Relaxed structures: RbCdSbCl6

In RbCdSbCl6, a fraction x of the Cl atoms was replaced by Br. Every composition used one cell of 9 atoms with 6 of these sites, and the atoms and the lattice relaxed.

RbCdSbCl6 (P312), relaxed in r2SCAN (our DFT code):
{"group": "P312", "cell": {"a": 6.901, "c": 7.225}, "sites": [["Cd", "1d", "1/3", "2/3", 0.5], ["Cl", "6l", 0.0033, 0.3727, 0.2899], ["Rb", "1a", 0, 0, 0], ["Sb", "1f", "2/3", "1/3", 0.5]]}

RbCdSbCl6 (P312), relaxed in r2SCAN+SOC (our DFT code):
{"group": "P312", "cell": {"a": 6.901, "c": 7.226}, "sites": [["Cd", "1d", "1/3", "2/3", 0.5], ["Cl", "6l", 0.0033, 0.3727, 0.2899], ["Rb", "1a", 0, 0, 0], ["Sb", "1f", "2/3", "1/3", 0.5]]}

RbCdSbCl6 (P312), relaxed in OFR2 (VASP):
{"group": "P312", "cell": {"a": 6.84, "c": 6.98}, "sites": [["Cd", "1d", "1/3", "2/3", 0.5], ["Cl", "6l", 0.0032, 0.3757, 0.2817], ["Rb", "1a", 0, 0, 0], ["Sb", "1f", "2/3", "1/3", 0.5]]}

RbCdSbBr3Cl3 (P1), relaxed in r2SCAN+SOC (our DFT code):
9
Lattice="7.0272 0.0151 0.0032 -3.5004 6.1372 0.0088 0.0034 0.0126 7.3632" pbc="T T T"
Br -1.252 2.227 2.059
Br 2.213 3.979 2.072
Cl -1.007 6.131 2.291
Sb 3.482 2.056 3.699
Cd -0.033 4.116 3.691
Cl 1.293 2.375 5.197
Cl 4.815 3.803 5.192
Br 0.796 6.112 5.454
Rb -3.184 6.147 7.228

RbCdSbBr3Cl3 (P1), relaxed in OFR2 (VASP):
9
Lattice="6.9371 0.0306 -0.0007 -3.442 6.1158 0.0121 -0.0007 0.0147 7.0085" pbc="T T T"
Br -1.189 2.209 1.887
Br 2.231 4.028 1.932
Cl -1.06 6.11 2.154
Sb 3.447 2.05 3.517
Cd -0.025 4.116 3.478
Cl 1.354 2.475 5.045
Cl 4.814 3.678 5.044
Br 0.683 6.098 5.297
Rb -3.162 6.128 6.759

RbCdSbBr6 (P312), relaxed in r2SCAN+SOC (our DFT code):
{"group": "P312", "cell": {"a": 7.242, "c": 7.591}, "sites": [["Br", "6l", 0.004, 0.3719, 0.2866], ["Cd", "1d", "1/3", "2/3", 0.5], ["Rb", "1a", 0, 0, 0], ["Sb", "1f", "2/3", "1/3", 0.5]]}

RbCdSbBr6 (P312), relaxed in OFR2 (VASP):
{"group": "P312", "cell": {"a": 7.167, "c": 7.385}, "sites": [["Br", "6l", 0.004, 0.3735, 0.281], ["Cd", "1d", "1/3", "2/3", 0.5], ["Rb", "1a", 0, 0, 0], ["Sb", "1f", "2/3", "1/3", 0.5]]}
